Relaxed structures from a DFT study of Si on O's site in BeO (P63mc)

They can include metastable forms and reference structures, such as a clean host or a free molecule. Learned potentials proposed many of the starting structures, and made any amorphous part.

A periodic cell (Be52O51Si, charge +6), relaxed in r2SCAN:
104
Lattice="6.7271 6.991 0 -2.6908 9.3213 0 4.0363 2.3303 8.741" pbc="T T T"
Be 0.039 10.859 0.005
Be 1.41 13.253 0.006
O 4.061 3.925 1.629
O 0.038 6.254 1.61
O 2.705 6.26 1.598
O 5.392 6.254 1.635
O -1.321 8.6 1.632
O 1.385 8.585 1.606
O 4.065 8.616 1.6
O 6.758 8.616 1.633
O 0.039 10.919 1.633
O 2.711 10.942 1.625
O 5.395 10.961 1.597
O 4.075 13.286 1.642
Be 5.349 7.789 1.989
Be -1.283 10.135 2.017
Be 4.022 5.464 2.124
Be 0.038 7.84 2.099
Be 2.739 7.858 2.132
Be 6.429 10.031 2.129
Be 4.009 10.171 2.135
Be 4.06 14.822 2.064
Be 1.423 10.099 2.153
Be 2.781 12.486 2.163
Be 5.404 12.514 2.159
Be 3.069 2.955 2.281
Be 1.373 5.871 2.265
O 6.765 10.176 3.721
O 2.726 3.141 3.791
O 1.368 5.484 3.773
O 3.997 5.464 3.776
O 0.082 7.787 3.766
O 2.729 7.817 3.785
O 5.397 7.839 3.754
O 8.125 7.817 3.771
O 1.385 10.145 3.803
O 4.068 10.168 3.793
O 2.727 12.507 3.817
O 5.397 12.509 3.814
O 4.05 14.938 3.952
Be 5.24 6.208 4.157
Si 6.766 8.627 4.21
Be 5.561 15.498 4.184
Be 1.477 4.009 4.349
Be 1.402 8.594 4.343
Be 4.09 3.932 4.369
Be 2.703 6.29 4.357
Be 3.945 8.667 4.354
Be 0.145 10.939 4.391
Be 2.715 10.945 4.352
Be 5.293 11.023 4.374
Be 4.053 13.238 4.379
Be 6.744 13.239 4.365
Be 6.722 6.634 5.452
O 6.755 8.377 5.845
O 4.064 3.925 5.994
O 2.714 6.262 5.979
O 5.378 6.287 6.008
O 1.363 8.587 5.981
O 4.032 8.617 5.968
O 9.458 8.582 5.992
O 2.72 10.921 5.991
O 5.433 10.89 5.973
O 8.103 10.905 5.957
O 4.083 13.189 6.016
O 6.758 13.24 5.99
O 5.382 15.549 6.008
Be 2.731 3.151 6.543
Be 3.987 5.438 6.499
Be 2.689 7.819 6.533
Be 1.412 10.129 6.543
Be 4.041 10.162 6.546
Be 2.704 12.438 6.546
Be 5.445 12.428 6.547
Be 8.11 12.494 6.534
Be 8.27 7.803 6.636
Be 5.241 7.878 6.574
Be 6.772 10.347 6.6
Be 6.852 14.751 6.562
Be 4.287 14.489 6.76
O 6.763 10.134 8.146
O 4.074 5.491 8.175
O 6.759 5.463 8.244
Be 5.412 6.256 8.249
O 2.717 7.821 8.167
O 5.41 7.811 8.152
O 8.102 7.809 8.185
O 4.067 10.139 8.177
O 9.451 10.147 8.182
O 2.723 12.473 8.199
O 5.415 12.467 8.176
O 8.104 12.477 8.161
O 6.752 14.805 8.176
O 8.099 17.135 8.182
Be 4.072 3.924 8.644
Be 4.035 8.6 8.706
Be 6.76 8.6 8.699
Be 9.465 8.593 8.7
Be 2.719 10.904 8.68
Be 5.404 10.914 8.705
Be 8.106 10.941 8.688
Be 6.759 13.249 8.712
Be 9.421 13.281 8.672
Be 8.105 15.589 8.707

A periodic cell (Be52O51Si, charge +3, atomic moments summing to 0.6 μB), relaxed in r2SCAN:
104
Lattice="6.7271 6.991 0 -2.6908 9.3213 0 4.0363 2.3303 8.741" pbc="T T T"
O 2.748 6.218 1.645
O 1.358 8.555 1.632
O 1.375 13.164 1.631
O 1.357 3.862 1.664
O 0.031 6.209 1.656
O 5.43 6.311 1.659
Si 5.864 8.02 1.742
O 4.167 8.499 1.66
O -1.328 8.55 1.663
O 0 10.857 1.662
O 2.736 10.851 1.654
O 5.42 10.858 1.662
O 4.057 13.216 1.655
Be 4.032 5.316 2.046
Be 2.613 7.784 2.049
Be 2.702 3.079 2.187
Be 1.359 5.433 2.183
Be 0.03 7.743 2.185
Be 1.388 10.108 2.18
Be 4.071 10.146 2.217
Be 2.734 12.406 2.18
Be 5.403 12.449 2.191
Be 4.11 14.725 2.216
Be -1.164 10.004 2.292
Be 6.757 10.267 2.29
Be 4.166 7.037 3.244
O 2.727 3.11 3.831
O 1.369 5.427 3.827
O 4.085 5.523 3.769
O 2.814 7.728 3.769
O 0.052 7.758 3.828
O 1.386 10.082 3.823
O 2.718 12.435 3.825
O 5.413 12.424 3.833
O 4.088 14.744 3.85
O 8.117 7.746 3.865
O 4.068 10.107 3.851
O 6.751 10.102 3.864
O 5.338 7.715 3.961
Be 4.074 3.837 4.36
Be 1.375 3.876 4.382
Be 2.618 6.157 4.447
Be 6.779 8.546 4.381
Be 1.34 8.564 4.38
Be 0.048 10.865 4.376
Be 2.709 10.886 4.377
Be 5.405 10.899 4.407
Be 4.078 13.178 4.384
Be 6.741 13.197 4.383
Be 5.44 15.506 4.409
Be 5.543 6.135 4.518
Be 4.064 8.681 4.524
O 4.057 3.889 5.985
O 2.711 6.206 6.019
O 1.384 8.526 5.999
O 6.747 8.53 6.018
O 2.711 10.869 6.011
O 5.395 10.869 6.032
O 8.078 10.874 5.998
O 4.064 13.191 6.017
O 6.751 13.194 6.018
O 5.412 15.51 6.032
O 6.754 17.837 5.992
O 5.42 6.185 6.067
O 4.05 8.553 6.076
Be 2.688 3.082 6.444
Be 8.093 7.741 6.531
Be 1.379 10.082 6.534
Be 6.733 10.087 6.534
Be 2.729 12.413 6.523
Be 4.056 5.432 6.552
Be 2.704 7.763 6.587
Be 5.409 7.759 6.585
Be 4.049 10.117 6.591
Be 5.406 12.424 6.563
Be 8.077 12.42 6.553
Be 4.081 14.721 6.592
Be 6.761 14.737 6.558
O 9.371 10.042 8.063
O 4.049 5.414 8.189
O 6.745 5.411 8.222
O 2.71 7.748 8.221
O 5.403 7.748 8.222
O 8.09 7.735 8.204
O 4.042 10.096 8.221
O 6.731 10.085 8.206
O 2.697 12.415 8.178
O 5.395 12.424 8.212
O 8.094 12.406 8.203
O 6.758 14.739 8.203
O 8.089 17.073 8.196
Be 4.02 3.848 8.49
Be 9.431 8.504 8.579
Be 8.069 10.861 8.584
Be 5.398 6.186 8.733
Be 4.054 8.535 8.738
Be 6.742 8.524 8.685
Be 2.7 10.871 8.723
Be 5.375 10.882 8.703
Be 4.04 13.187 8.73
Be 6.747 13.193 8.73
Be 9.443 13.189 8.73
Be 5.407 15.485 8.703
Be 8.094 15.517 8.734

A periodic cell (Be52O51Si, charge +3, atomic moments summing to 0.6 μB), relaxed in r2SCAN:
104
Lattice="6.7271 6.991 0 -2.6908 9.3213 0 4.0363 2.3303 8.741" pbc="T T T"
Be -1.345 8.422 0.021
Si 0.637 1.485 1.213
O 1.381 3.95 1.637
O 0.028 6.165 1.631
O 2.72 6.22 1.642
O 5.392 6.181 1.641
O 1.356 8.525 1.648
O 4.082 8.528 1.635
O 2.684 10.85 1.65
O 5.379 10.895 1.621
O 4.025 3.841 1.663
O -1.271 8.382 1.675
O -0.234 10.857 1.66
O 4.019 13.179 1.657
Be 2.676 3.162 2.224
Be 4.031 5.407 2.172
Be 1.387 5.475 2.182
Be 0.081 7.629 2.193
Be 5.262 7.645 2.242
Be 2.719 7.749 2.179
Be 1.502 9.997 2.221
Be 4.076 10.083 2.172
Be 6.722 10.358 2.218
Be 2.69 12.406 2.181
Be 5.371 12.441 2.17
Be 4.031 14.704 2.202
Be -0.934 9.632 2.529
O 1.354 5.433 3.823
O 4.044 5.422 3.838
O 0.013 7.745 3.838
O 2.705 7.768 3.818
O 5.399 7.756 3.811
O 1.342 10.079 3.808
O 4.045 10.085 3.813
O 6.736 10.092 3.792
O 5.39 12.413 3.821
O 4.049 14.737 3.841
O 2.693 3.094 3.854
O 8.114 7.699 3.936
O 2.682 12.414 3.882
Be 4.018 3.893 4.306
Be 2.684 6.223 4.344
Be 2.707 10.825 4.335
Be 4.072 13.198 4.333
Be 1.336 3.893 4.362
Be 5.407 6.204 4.355
Be 1.356 8.51 4.385
Be 4.042 8.54 4.37
Be 6.735 8.535 4.359
Be 0.027 10.865 4.41
Be 5.374 10.866 4.369
Be 6.735 13.176 4.377
Be 5.382 15.45 4.465
O 2.673 6.233 5.98
O 5.407 6.233 5.985
O 1.34 8.541 6.017
O 4.039 8.542 6.008
O 6.738 8.548 6.001
O 9.418 8.514 6.018
O 2.686 10.852 6.004
O 5.376 10.869 6.009
O 8.05 10.874 5.991
O 4.037 13.192 6.018
O 6.723 13.193 6.02
O 4.036 3.877 6.123
O 5.379 15.498 6.059
Be 2.731 12.385 6.151
Be 4.038 5.607 6.446
Be 2.683 7.784 6.546
Be 5.398 7.795 6.534
Be 9.275 10.011 6.478
Be 4.051 10.08 6.543
Be 6.708 10.092 6.546
Be 5.399 12.409 6.541
Be 8.064 12.432 6.54
Be 8.057 7.737 6.559
Be 1.34 10.07 6.564
Be 6.736 14.738 6.573
Be 4.032 14.758 6.554
Be 3.94 3.937 7.776
O 4.026 5.492 8.091
O 9.388 10.09 8.135
O 6.714 5.424 8.208
O 2.689 7.774 8.193
O 5.394 7.779 8.179
O 8.076 7.756 8.206
O 4.031 10.104 8.192
O 6.727 10.102 8.196
O 5.359 12.422 8.213
O 8.071 12.424 8.192
O 6.723 14.743 8.217
O 8.076 17.08 8.21
O 2.558 12.491 8.431
Be 5.391 6.262 8.697
Be 4.043 8.526 8.714
Be 9.416 8.522 8.721
Be 6.737 8.55 8.724
Be 5.385 10.855 8.722
Be 8.066 10.882 8.721
Be 4.097 13.232 8.664
Be 6.737 13.199 8.726
Be 9.397 13.22 8.705
Be 5.391 15.532 8.736
Be 8.065 15.51 8.738

A periodic cell (Be52O51Si, charge +2), relaxed in r2SCAN:
104
Lattice="6.7271 6.991 0 -2.6908 9.3213 0 4.0363 2.3303 8.741" pbc="T T T"
Be 1.395 3.87 0.041
Be 0.013 6.19 0.023
Be 2.697 6.202 0.022
Be 5.404 6.184 0.041
Be 1.353 8.528 0.01
Be 2.692 10.884 0.025
Be 1.359 13.203 0.016
Be 4.029 13.219 0.021
Be 3.976 8.569 0.051
Be 5.323 10.912 0.056
Si 6.617 8.64 1.057
O -1.299 8.481 1.633
O 0.085 10.87 1.638
O 1.281 3.829 1.693
O 4.013 3.899 1.675
O 0.005 6.198 1.671
O 2.67 6.198 1.677
O 5.367 6.292 1.692
O 1.318 8.531 1.659
O 3.885 8.562 1.687
O 2.683 10.9 1.671
O 5.284 11.009 1.686
O 3.998 13.267 1.672
Be -1.173 10 2.12
Be 2.683 3.077 2.206
Be 1.333 5.446 2.219
Be 4.002 5.428 2.212
Be 0.011 7.737 2.205
Be 2.598 7.755 2.22
Be 1.377 10.084 2.19
Be 3.992 10.133 2.222
Be 2.68 12.447 2.194
Be 5.336 12.525 2.211
Be 4.042 14.806 2.202
Be 5.065 7.76 2.353
Be 6.566 10.388 2.365
O 8.062 7.778 3.782
O 1.338 10.086 3.838
O 4.032 14.786 3.84
O 2.691 3.105 3.872
O 1.341 5.431 3.861
O 4.033 5.428 3.88
O -0.004 7.766 3.856
O 2.67 7.757 3.868
O 5.339 7.774 3.889
O 4.033 10.094 3.856
O 6.698 10.132 3.897
O 2.688 12.435 3.866
O 5.379 12.444 3.851
Be 4.041 3.872 4.324
Be 2.681 10.845 4.348
Be 1.338 3.896 4.393
Be 2.67 6.219 4.382
Be 5.393 6.214 4.386
Be 1.33 8.541 4.395
Be 6.721 8.546 4.365
Be 3.999 8.556 4.43
Be -0.006 10.853 4.351
Be 5.341 10.899 4.43
Be 4.06 13.236 4.35
Be 6.722 13.214 4.396
Be 5.383 15.544 4.372
O 5.387 6.198 6.046
O 1.349 8.538 6.044
O 6.733 8.533 6.029
O 9.415 8.539 6.029
O 2.71 10.811 5.976
O 4.103 13.224 5.979
O 6.754 13.207 6.042
O 5.39 15.543 6.027
O 4.051 3.874 6.138
O 2.691 6.207 6.051
O 4.039 8.521 6.055
O 5.381 10.875 6.055
O 8.074 10.873 6.051
Be 2.614 3.057 6.435
Be 4.035 5.517 6.426
Be 2.919 12.298 6.406
Be 2.686 7.775 6.587
Be 5.394 7.764 6.577
Be 8.068 7.752 6.574
Be 1.354 10.078 6.556
Be 4.058 10.058 6.576
Be 6.714 10.079 6.57
Be 5.432 12.429 6.571
Be 8.067 12.434 6.593
Be 4.07 14.758 6.562
Be 6.734 14.762 6.575
Be 4.214 3.764 7.736
O 2.861 12.331 8
O 6.738 5.422 8.219
O 5.391 7.724 8.232
O 2.692 7.756 8.23
O 8.095 7.78 8.232
O 4.068 10.05 8.21
O 6.747 10.077 8.215
O 5.429 12.413 8.211
O 8.088 12.421 8.242
O 6.734 14.76 8.227
O 8.085 17.101 8.21
O 9.53 10.14 8.326
O 4.059 5.297 8.352
Be 2.737 10.83 8.721
Be 4.099 13.185 8.721

A periodic cell (Be52O51Si, charge +2), relaxed in r2SCAN:
104
Lattice="6.7271 6.991 0 -2.6908 9.3213 0 4.0363 2.3303 8.741" pbc="T T T"
Be 5.364 6.17 0.019
Be -1.355 8.459 0.04
Be 4.017 8.585 0.012
Be 0.011 10.911 0.016
Be 4.01 13.198 0.006
Si 6.9 8.413 1.095
O 1.378 3.966 1.623
O 0.013 6.18 1.634
O 5.338 10.947 1.612
O 3.995 3.828 1.656
O 5.319 6.098 1.665
O 2.696 6.229 1.652
O -1.286 8.361 1.673
O 1.349 8.531 1.651
O 4.086 8.522 1.656
O -0.11 10.83 1.675
O 2.669 10.849 1.652
O 3.997 13.179 1.654
Be 6.712 10.317 2.11
Be 2.641 3.101 2.193
Be 3.976 5.364 2.185
Be 1.356 5.468 2.176
Be 0.054 7.671 2.2
Be 2.682 7.766 2.186
Be 1.364 10.063 2.195
Be 4.052 10.105 2.181
Be 2.666 12.401 2.179
Be 5.357 12.458 2.175
Be 4.019 14.692 2.198
Be 5.208 7.54 2.302
Be -1.18 9.763 2.371
O 1.328 5.434 3.821
O 0.004 7.746 3.847
O 5.365 7.742 3.842
O 2.684 7.78 3.82
O 1.33 10.089 3.83
O 4.027 10.096 3.824
O 6.718 10.092 3.761
O 5.369 12.425 3.829
O 4.032 14.736 3.839
O 2.67 3.091 3.853
O 4.013 5.416 3.854
O 8.083 7.709 3.893
O 2.665 12.42 3.86
Be 1.316 3.889 4.338
Be 4.009 3.876 4.312
Be 2.649 6.232 4.332
Be 6.722 8.544 4.337
Be 2.681 10.852 4.348
Be 5.395 6.192 4.361
Be 1.333 8.536 4.378
Be 4.018 8.553 4.373
Be -0.001 10.853 4.381
Be 5.369 10.871 4.351
Be 4.036 13.192 4.351
Be 6.714 13.191 4.376
Be 5.378 15.475 4.424
O 2.636 6.267 5.958
O 5.41 6.255 5.971
O 9.404 8.542 6.03
O 1.319 8.563 6.023
O 4.024 8.557 6.011
O 6.73 8.568 5.994
O 2.674 10.873 6.025
O 5.372 10.879 6.008
O 8.051 10.886 6.005
O 4.017 13.201 6.028
O 6.702 13.204 6.026
O 5.366 15.52 6.043
O 4.016 3.893 6.118
Be 4.018 5.681 6.398
Be 9.305 10.046 6.45
Be 2.738 12.386 6.382
Be 2.659 7.813 6.545
Be 5.392 7.816 6.533
Be 4.04 10.097 6.549
Be 6.704 10.107 6.549
Be 8.045 12.453 6.538
Be 8.045 7.755 6.553
Be 1.327 10.088 6.569
Be 5.378 12.423 6.556
Be 4.027 14.767 6.557
Be 6.713 14.756 6.567
Be 3.977 4.071 7.73
O 4.014 5.616 7.991
O 6.695 5.439 8.204
O 2.665 7.813 8.187
O 5.391 7.815 8.176
O 8.061 7.778 8.201
O 4.024 10.123 8.193
O 6.737 10.123 8.204
O 5.341 12.439 8.215
O 8.062 12.442 8.193
O 6.707 14.759 8.213
O 8.056 17.102 8.22
O 9.463 10.155 8.253
O 2.561 12.512 8.348
Be 5.38 6.277 8.702
Be 4.031 8.553 8.723
Be 6.725 8.567 8.737
Be 5.372 10.88 8.739
Be 6.709 13.212 8.74
Be 9.386 13.263 8.7
Be 5.364 15.533 8.739

A periodic cell (Be52O51Si, charge +1, atomic moments summing to 0.7 μB), relaxed in r2SCAN:
104
Lattice="6.7271 6.991 0 -2.6908 9.3213 0 4.0363 2.3303 8.741" pbc="T T T"
Be 5.37 6.181 0.008
Be -1.338 8.513 0.016
Be 4.021 8.56 0.004
Be 0.023 10.878 0.018
Be 2.699 10.877 0.004
Be 4.028 13.211 0.006
Si 6.75 8.516 1.515
O 1.421 3.994 1.637
O 0.027 6.195 1.643
O 5.337 10.996 1.632
O 4.022 3.831 1.653
O 5.296 6.076 1.653
O 2.705 6.232 1.657
O -1.27 8.402 1.654
O 1.351 8.529 1.65
O 3.992 8.532 1.652
O 0.067 10.833 1.669
O 2.714 10.867 1.654
O 4.018 13.213 1.653
Be 2.684 3.083 2.185
Be 3.985 5.349 2.188
Be 1.381 5.485 2.185
Be 0.051 7.697 2.192
Be 2.666 7.771 2.186
Be 1.411 10.079 2.187
Be 4.063 10.107 2.181
Be 6.739 10.421 2.157
Be 2.693 12.417 2.182
Be 5.359 12.493 2.185
Be 4.027 14.745 2.186
Be 5.136 7.532 2.264
Be -1.089 9.847 2.293
O 1.347 5.441 3.835
O 0.018 7.753 3.845
O 2.691 7.768 3.832
O 1.364 10.087 3.838
O 4.05 10.096 3.83
O 6.732 10.111 3.8
O 5.383 12.439 3.838
O 4.042 14.754 3.835
O 2.697 3.091 3.855
O 4.024 5.413 3.861
O 5.351 7.739 3.85
O 8.12 7.723 3.873
O 2.687 12.423 3.858
Be 6.737 8.531 4.339
Be 1.35 3.888 4.351
Be 4.035 3.871 4.351
Be 2.675 6.224 4.359
Be 5.398 6.192 4.37
Be 1.351 8.538 4.381
Be 4.025 8.551 4.378
Be 0.026 10.854 4.383
Be 2.704 10.858 4.36
Be 5.379 10.881 4.363
Be 4.044 13.206 4.361
Be 6.73 13.201 4.38
Be 5.392 15.494 4.401
O 2.671 6.243 5.992
O 5.407 6.231 5.994
O 9.419 8.533 6.022
O 1.344 8.553 6.026
O 4.039 8.551 6.016
O 6.737 8.555 5.994
O 2.699 10.864 6.017
O 5.387 10.876 6.01
O 8.063 10.883 6
O 4.047 13.2 6.018
O 6.73 13.203 6.027
O 5.384 15.516 6.033
O 4.036 3.888 6.13
Be 4.036 5.586 6.458
Be 8.062 7.747 6.549
Be 5.397 7.792 6.54
Be 9.325 10.046 6.489
Be 6.719 10.1 6.547
Be 2.775 12.376 6.493
Be 2.684 7.795 6.555
Be 1.347 10.091 6.565
Be 4.053 10.092 6.554
Be 5.4 12.423 6.559
Be 8.069 12.439 6.554
Be 4.045 14.755 6.56
Be 6.734 14.755 6.566
Be 4.02 3.955 7.875
O 4.037 5.529 8.081
O 6.718 5.424 8.206
O 2.686 7.799 8.195
O 5.394 7.79 8.181
O 8.063 7.762 8.195
O 4.044 10.106 8.193
O 6.734 10.1 8.194
O 9.414 10.105 8.177
O 2.668 12.449 8.212
O 5.386 12.427 8.205
O 8.086 12.433 8.204
O 6.728 14.756 8.211
O 8.072 17.103 8.213
Be 5.402 6.247 8.726
Be 4.045 8.55 8.729
Be 6.731 8.551 8.737
Be 5.387 10.874 8.736
Be 9.41 13.246 8.728
Be 5.378 15.524 8.74

A periodic cell (Be52O51Si, charge +1, atomic moments summing to 0.6 μB), relaxed in r2SCAN:
104
Lattice="6.7271 6.991 0 -2.6908 9.3213 0 4.0363 2.3303 8.741" pbc="T T T"
Si 0.284 2.206 1.645
O 1.303 3.721 1.592
O 4.032 3.918 1.641
O 2.659 6.181 1.65
O -1.309 8.543 1.645
O 1.342 8.533 1.643
O 3.952 8.558 1.619
O 0.118 10.859 1.641
O 2.64 10.924 1.615
O 5.208 10.992 1.647
O 4.008 13.284 1.644
O -0.009 6.188 1.652
O 5.388 6.314 1.653
Be 3.874 10.125 2.027
Be 2.745 3.081 2.184
Be 1.3 5.381 2.179
Be 4.029 5.461 2.176
Be 0.018 7.739 2.178
Be 2.646 7.741 2.172
Be 1.386 10.081 2.177
Be 2.687 12.479 2.163
Be 5.334 12.502 2.184
Be 4.036 14.828 2.18
Be 5.242 7.825 2.262
Be -1.111 9.996 2.251
Be 5.687 10.057 2.868
O 2.686 3.113 3.825
O 1.346 5.432 3.812
O 4.045 5.447 3.824
O 0.018 7.772 3.829
O 2.703 7.78 3.822
O 1.388 10.101 3.822
O 4.159 10.102 3.761
O 2.705 12.441 3.813
O 4.045 14.793 3.827
O 5.373 7.771 3.879
O 8.124 7.756 3.879
O 5.377 12.472 3.854
O 6.663 10.192 4.069
Be 4.039 3.894 4.346
Be 2.689 6.224 4.344
Be 2.707 10.896 4.336
Be 1.349 3.912 4.393
Be 5.391 6.218 4.369
Be 4.036 8.535 4.4
Be 6.755 8.539 4.418
Be 1.36 8.551 4.368
Be 0.034 10.885 4.384
Be 6.745 13.227 4.373
Be 4.036 13.254 4.356
Be 5.401 15.529 4.394
Be 5.381 11.036 4.585
O 4.05 3.893 5.993
O 2.685 6.24 5.982
O 5.396 6.23 6
O 1.353 8.565 6.009
O 4.043 8.564 6.024
O 9.44 8.556 6.012
O 2.718 10.869 5.963
O 8.089 10.899 6.033
O 4.059 13.236 5.988
O 6.736 13.223 6.019
O 5.396 15.545 6.027
O 6.746 8.547 6.05
O 5.36 10.918 6.12
Be 2.69 3.113 6.516
Be 4.033 5.477 6.471
Be 2.688 7.786 6.545
Be 1.362 10.114 6.544
Be 2.738 12.423 6.472
Be 8.081 12.449 6.546
Be 4.048 14.775 6.539
Be 5.394 7.778 6.551
Be 8.095 7.776 6.566
Be 4.027 10.102 6.588
Be 6.743 10.108 6.572
Be 5.388 12.478 6.59
Be 6.743 14.781 6.551
O 4.018 5.517 8.091
O 2.756 12.397 8.08
O 6.735 5.438 8.186
O 2.682 7.796 8.193
O 5.386 7.773 8.202
O 8.089 7.785 8.215
O 4.04 10.088 8.215
O 6.732 10.096 8.208
O 9.423 10.114 8.153
O 5.399 12.445 8.205
O 8.069 12.447 8.197
O 6.733 14.786 8.196
O 8.084 17.123 8.197
Be 4.093 3.875 8.431
Be 5.389 6.221 8.648
Be 4.033 8.544 8.739
Be 6.73 8.545 8.737
Be 9.433 8.587 8.731
Be 2.709 10.89 8.722
Be 5.387 10.878 8.728
Be 8.074 10.882 8.699
Be 4.052 13.198 8.714
Be 6.716 13.241 8.703
Be 9.392 13.249 8.713
Be 5.386 15.554 8.726
Be 8.071 15.575 8.73

A periodic cell (Be52O51Si, charge -1, atomic moments summing to 0.7 μB), relaxed in r2SCAN:
104
Lattice="6.7271 6.991 0 -2.6908 9.3213 0 4.0363 2.3303 8.741" pbc="T T T"
Be -1.332 8.558 0.007
Be -0.007 10.849 0.005
Be 2.708 10.87 0.012
Be 5.4 10.884 0.006
Be 1.332 13.194 0.005
Be 4.035 13.225 0.013
Si 6.756 8.556 1.631
O 1.359 3.944 1.656
O 4.016 3.854 1.656
O 0.023 6.193 1.657
O 2.688 6.219 1.657
O 5.306 6.165 1.657
O -1.26 8.413 1.658
O 1.339 8.529 1.657
O 3.935 8.534 1.656
O 0.102 10.835 1.66
O 2.718 10.876 1.656
O 5.313 11.031 1.654
O 4.002 13.253 1.657
Be 2.658 3.065 2.186
Be 3.999 5.385 2.183
Be 1.366 5.452 2.186
Be 0.038 7.706 2.194
Be 2.644 7.766 2.187
Be 1.409 10.087 2.186
Be 4.076 10.099 2.186
Be 2.689 12.429 2.18
Be 5.341 12.515 2.188
Be 4.029 14.81 2.186
Be 5.108 7.647 2.341
Be -1.122 9.896 2.311
Be 6.636 10.388 2.312
O 2.682 3.087 3.843
O 4.02 5.416 3.84
O 1.355 5.454 3.838
O 2.673 7.769 3.843
O 1.382 10.083 3.837
O 4.055 10.096 3.846
O 2.692 12.428 3.835
O 5.375 12.466 3.845
O 4.036 14.776 3.84
O 0.021 7.744 3.855
O 5.271 7.71 3.933
O 8.196 7.683 3.946
O 6.719 10.234 3.937
Be 6.74 8.545 4.051
Be 1.357 3.91 4.396
Be 4.026 3.87 4.356
Be 2.684 6.223 4.368
Be 5.378 6.19 4.4
Be 1.345 8.54 4.39
Be 4.007 8.553 4.419
Be 0.039 10.855 4.4
Be 2.708 10.863 4.355
Be 5.364 10.911 4.418
Be 4.038 13.227 4.359
Be 6.736 13.202 4.389
Be 5.4 15.499 4.427
O 4.04 3.881 5.998
O 2.682 6.233 5.997
O 5.403 6.207 6.014
O 1.34 8.549 6.037
O 6.735 8.547 6.01
O 9.439 8.535 6.022
O 4.024 8.552 6.046
O 2.697 10.855 5.989
O 5.366 10.891 6.047
O 8.079 10.896 6.018
O 4.057 13.212 5.991
O 6.738 13.2 6.036
O 5.385 15.507 6.061
Be 2.667 3.09 6.505
Be 4.04 5.477 6.492
Be 5.409 7.781 6.531
Be 8.058 7.772 6.534
Be 6.73 10.08 6.529
Be 2.732 12.406 6.481
Be 2.688 7.776 6.571
Be 1.351 10.105 6.568
Be 4.036 10.099 6.571
Be 5.389 12.433 6.572
Be 8.085 12.43 6.569
Be 4.034 14.746 6.571
Be 6.731 14.753 6.581
O 4.034 5.521 8.07
O 9.361 10.066 8.094
O 2.773 12.382 8.06
O 6.715 5.42 8.217
O 2.685 7.792 8.206
O 5.388 7.776 8.197
O 8.062 7.751 8.204
O 4.05 10.092 8.202
O 6.723 10.091 8.194
O 5.406 12.425 8.21
O 8.091 12.427 8.216
O 6.732 14.757 8.223
O 8.074 17.105 8.216
Be 4.055 3.892 8.418
Be 5.361 6.211 8.733
Be 4.044 8.546 8.738
Be 6.726 8.543 8.729
Be 9.404 8.562 8.734
Be 5.391 10.868 8.737
Be 8.082 10.862 8.735
